Relaxed structures: Sr2ZnMoO6

A uniaxial stress strained Sr2ZnMoO6 along [001]. Positive strain is tensile. The atoms and the rest of the lattice relaxed, so that the only stress is the imposed one.

Sr2ZnMoO6 (Fm-3m), unstable to distortion according to a learned potential, relaxed in LDA (GPAW):
{"group": "Fm-3m", "cell": {"a": 7.798}, "sites": [["Mo", "4a", 0, 0, 0], ["O", "24e", 0, 0, 0.2416], ["Sr", "8c", 0.25, 0.25, 0.25], ["Zn", "4b", 0, 0, 0.5]]}

Sr2ZnMoO6 (Fm-3m), -2% uniaxial strain along [001], relaxed in LDA (GPAW):
{"group": "I4/mmm", "cell": {"a": 5.552, "c": 7.642}, "sites": [["Mo", "2a", 0, 0, 0], ["O", "4e", 0, 0, 0.2442], ["O", "8h", 0.2406, 0.2406, 0], ["Sr", "4d", 0, 0.5, 0.25], ["Zn", "2b", 0, 0, 0.5]]}

Sr2ZnMoO6 (Fm-3m), -1% uniaxial strain along [001], relaxed in LDA (GPAW):
{"group": "I4/mmm", "cell": {"a": 5.532, "c": 7.72}, "sites": [["Mo", "2a", 0, 0, 0], ["O", "4e", 0, 0, 0.2429], ["O", "8h", 0.2411, 0.2411, 0], ["Sr", "4d", 0, 0.5, 0.25], ["Zn", "2b", 0, 0, 0.5]]}

Sr2ZnMoO6 (Fm-3m), +1% uniaxial strain along [001], relaxed in LDA (GPAW):
{"group": "I4/mmm", "cell": {"a": 5.497, "c": 7.876}, "sites": [["Mo", "2a", 0, 0, 0], ["O", "4e", 0, 0, 0.2403], ["O", "8h", 0.2421, 0.2421, 0], ["Sr", "4d", 0, 0.5, 0.25], ["Zn", "2b", 0, 0, 0.5]]}

Sr2ZnMoO6 (Fm-3m), +2% uniaxial strain along [001], relaxed in LDA (GPAW):
{"group": "I4/mmm", "cell": {"a": 5.48, "c": 7.954}, "sites": [["Mo", "2a", 0, 0, 0], ["O", "4e", 0, 0, 0.239], ["O", "8h", 0.2425, 0.2425, 0], ["Sr", "4d", 0, 0.5, 0.25], ["Zn", "2b", 0, 0, 0.5]]}

Sr2ZnMoO6 (Fm-3m), +2% uniaxial strain along [001], other dimensions held, relaxed in LDA (GPAW):
{"group": "I4/mmm", "cell": {"a": 5.514, "c": 7.954}, "sites": [["Mo", "2a", 0, 0, 0], ["O", "4e", 0, 0, 0.239], ["O", "8h", 0.2418, 0.2418, 0], ["Sr", "4d", 0, 0.5, 0.25], ["Zn", "2b", 0, 0, 0.5]]}
